TlGeBrI2 (Cm)

This crystal was modelled from CsGeBrI2 (Cm; itself made from CsGeI3 by substitution) by replacing Cs by Tl.

Structure relaxed by PBEsol in the program VASP. Also run on that structure: G0W0@PBE (ABINIT). Relaxed separately: the machine-learned potential MACE-MPA-0.

Computing times, on virtual CPUs of a shared server
Method | k-points | One run
PBEsol (VASP) | 4×4×4 | not given
r2SCAN (GPAW) | 4×4×4 | 2.4 min on 2 CPUs
PBEsol0 (PySCF) | 2×2×2 | not given
G0W0@PBE (ABINIT) | 2×2×2 | not given
MACE-MPA-0 | n/a | under 1 s on 1 CPU
One run is the wall time to compute the 5-atom cell from scratch, at fixed geometry with those k-points, plus any analysis of its bands, orbitals and charges, which differs between methods.

An atom moved by 1.0 Å as the cell relaxed, so its bonds may not be those that it was built with. A machine-learned potential finds that this structure, once disturbed, distorts and gains at least 10 meV per atom. The G0W0@PBE k-mesh misses a band edge, which was reached by a step of 0.08 eV along the PBEsol bands. Spin-orbit coupling is left out of the properties listed below, though the crystal holds I and Tl. The formation energy's elemental references include the Br2 molecule and the I2 molecule.

Monoclinic, Cm (No. 8), with a = 8.701 Å, b = 8.131 Å, c = 5.500 Å, β = 93.3°
Ge 2a (0.517, 0, 0.467)
Br 2a (0.477, 0, 0.003)
I 4b (0.228, 0.244, 0.496)
Tl 2a (0.113, 0, 0.977)

At 0 K, PBEsol finds almost no stiffness against one strain.

Band gap (eV): PBEsol gives 0.79, G0W0@PBE gives 1.21
Formation energy (eV/atom): PBEsol gives −0.625, MACE-MPA-0 gives −0.674
Volume per atom (Å³): PBEsol gives 38.85, MACE-MPA-0 gives 43.40
Harmonic-mean hole mass (m_e): PBEsol gives 0.22
Highest TO phonon at Γ (cm⁻¹): PBEsol gives 140, MACE-MPA-0 gives 151

In PBEsol the gap is indirect; the valence edge is mainly I p and Ge s; the conduction edge is mainly Ge p. The hybrid PBEsol0 in the program PySCF disagrees on the band gap, giving 1.92 eV. Local-orbital PBE in the program CP2K disagrees on the harmonic-mean hole mass, giving 0.51 m_e.